Relaxed structures: PtSn2

In PtSn2, every Sn atom was replaced by Ga or In. Each began in the structure of PtSn2, and the atoms and the lattice relaxed within its symmetry.

PtIn2 (Fm-3m), held on the lattice of PtSn2, relaxed in PBE (GPAW):
{"group": "Fm-3m", "cell": {"a": 6.543}, "sites": [["In", "8c", 0.25, 0.25, 0.25], ["Pt", "4a", 0, 0, 0]]}
